Computed properties of NaPBr6 (R-3m)

This crystal was built from NaPF6 (R-3m; itself made from KAsF6 by substitution) by replacing F by Br.

How was it computed?
PBE: plane-wave DFT (Quantum ESPRESSO), gave the structure
HSE06: hybrid DFT (VASP), at the PBE geometry
PET-MAD-S 1.6: machine-learned potential, relaxed for itself

Computing times, on virtual CPUs of a shared server
Method | k-points | One run
PBE (Quantum ESPRESSO) | 5×5×5 | 4.8 min on 1 CPU
r2SCAN (GPAW) | 5×5×5 | not given
HSE06 (VASP) | 3×3×3 | not given
PET-MAD-S 1.6 | n/a | under 1 s on 1 CPU
One run is the wall time to compute the 8-atom cell from scratch, at fixed geometry with those k-points, plus any analysis of its bands, orbitals and charges, which differs between methods.

The cell's proportions changed by 40% as it relaxed. The formation energy's elemental references include the Br2 molecule and orthorhombic P.

What does the calculation predict?
Property | Method and value
Band gap (eV) | PBE gives 0.00, HSE06 gives 1.06
Formation energy (eV/atom) | PBE gives −0.593, PET-MAD-S 1.6 gives −0.702
Volume per atom (Å³) | PBE gives 36.18, PET-MAD-S 1.6 gives 31.53
Highest TO phonon at Γ (cm⁻¹) | PBE gives 320, PET-MAD-S 1.6 gives 320

It has no band gap in PBE. In VASP, PBE gives a band gap of 0.09 eV. LDA in the program GPAW has no result, as it relaxes the crystal to another structure. Local-orbital PBE+D3(BJ) in the program SIESTA has no result, as it relaxes the crystal to another structure.

What is known of its stability?
At 0 K, PBE finds it unstable, with imaginary vibration at the zone centre (down to 33i cm⁻¹).

Where are the atoms?
data_NaPBr6
_symmetry_space_group_name_H-M 'R-3m'
_symmetry_Int_Tables_number 166
_cell_length_a 11.71
_cell_length_b 11.71
_cell_length_c 7.313
_cell_angle_alpha 90
_cell_angle_beta 90
_cell_angle_gamma 120
loop_
_atom_site_label
_atom_site_fract_x
_atom_site_fract_y
_atom_site_fract_z
Br1 0.0964 0.1928 0.1882
Na1 0 0 0.5
P1 0 0 0